Computed properties of V2Se5 (Cmmm)

V2Se5 was modelled from Ta2O5 (P2/m) by replacing Ta by V, then replacing O by Se.

Method
We optimised the atoms and lattice with plane-wave PBE in VASP, keeping the symmetry.

Computing times, on virtual CPUs of a shared server
Method | k-points | One run
PBE (VASP) | 8×8×8 | 3.3 min on 6 CPUs
One run is the wall time to compute the 7-atom cell from scratch, at fixed geometry with those k-points, plus any analysis of its bands, orbitals and charges, which differs between methods.

A machine-learned potential finds that this structure, once disturbed, distorts and gains at least 131 meV per atom. The density of states is a broadened average over interpolated bands, and can be 20% or more from the value at the Fermi level itself. The orbitals' densities at the program's own Fermi level add up to more than the PBE density of states. Two such values in three are over 10% too low, and some by half. Bulk V2Se5 was computed with parallel spins. At its relaxed geometry under PBE, one antiparallel start ends about 85 meV per magnetic atom higher, and no other order was tried.

Structure
The crystal is orthorhombic (Cmmm). Its primitive cell in JSON:
{"lattice_angstrom": [[4.9116, 0.0, -0.0383], [0.0, 4.7765, 0.0], [-2.3953, 0.0, 7.7891]], "species": ["Se", "Se", "Se", "Se", "Se", "V", "V"], "fractional": [[0.6556, 0.5, 0.8113], [0.3444, 0.5, 0.1887], [0.1854, 0.0, 0.8708], [0.8146, 0.0, 0.1292], [0.5, 0.0, 0.5], [0.6507, 0.0, 0.8013], [0.3493, 0.0, 0.1987]]}

Properties
Formation energy (eV/atom): PBE gives −0.291
Spin moment per atom (μB): PBE gives 0.13
Volume per atom (Å³): PBE gives 26.04
Density of states at E_F (states/eV per atom): PBE gives 0.49

It has no band gap in PBE, and the states at the Fermi level are mainly Se p and V d.